Orthorhombic Mg2Cd3AuCu2 from first principles

Mg2Cd3AuCu2 was modelled from MgAg2Cu (I4/mmm) by replacing 75% of the Ag by Cd in an ordered pattern, then replacing Ag by Au.

How was it computed?
r2SCAN: meta-GGA DFT (our DFT code), gave the structure
PBEsol: plane-wave DFT (our DFT code), relaxed for itself
SevenNet-l3i5: machine-learned potential, relaxed for itself

Computing times, on virtual CPUs of a shared AMD EPYC server
Method | k-points | One run
r2SCAN (our DFT code) | 8×8×6 | 2.4 min on 1 CPU
r2SCAN (GPAW) | 8×8×6 | not given
PBEsol (our DFT code) | 8×8×6 | 1.9 min on 1 CPU
MS-B86bl (VASP) | 8×8×6 | not given
rSCAN (GPAW) | 8×8×6 | not given
HSE06 (our DFT code) | 7×7×5 | 92 s on 6 CPUs
SevenNet-l3i5 | n/a | under 1 s on 1 CPU
One run is the wall time to compute the 8-atom cell from scratch, at fixed geometry with those k-points, plus any analysis of its bands, orbitals and charges, which differs between methods.

The density of states is a broadened average over interpolated bands, and can be 20% or more from the value at the Fermi level itself.

Where are the atoms?
{"space_group": "C222 (No. 21)", "abc_angstrom": [5.875, 8.04, 5.844], "angles": [90, 90, 90], "sites": [["Mg", "4k", 0.25, 0.25, 0.7305], ["Cu", "4k", 0.25, 0.25, 0.2435], ["Cd", "2a", 0, 0, 0], ["Cd", "2c", 0, 0.5, 0.5], ["Cd", "2b", 0, 0.5, 0], ["Au", "2d", 0, 0, 0.5]]}

What does the calculation predict?
Property | Method and value
Formation energy (eV/atom) | r2SCAN gives −0.095, PBEsol gives −0.111, SevenNet-l3i5 gives −0.121
Volume per atom (Å³) | r2SCAN gives 17.25, PBEsol gives 16.89, SevenNet-l3i5 gives 17.83
Bulk modulus (GPa) | SevenNet-l3i5 gives 77
Density of states at E_F (states/eV per atom) | r2SCAN gives 0.23, PBEsol gives 0.23
Highest phonon at Γ (cm⁻¹) | PBEsol gives 274, SevenNet-l3i5 gives 251

It has no band gap in r2SCAN. It has none in HSE06 either.

What is known of its stability?
At 0 K, SevenNet-l3i5 finds no imaginary vibration in a supercell of 64 atoms.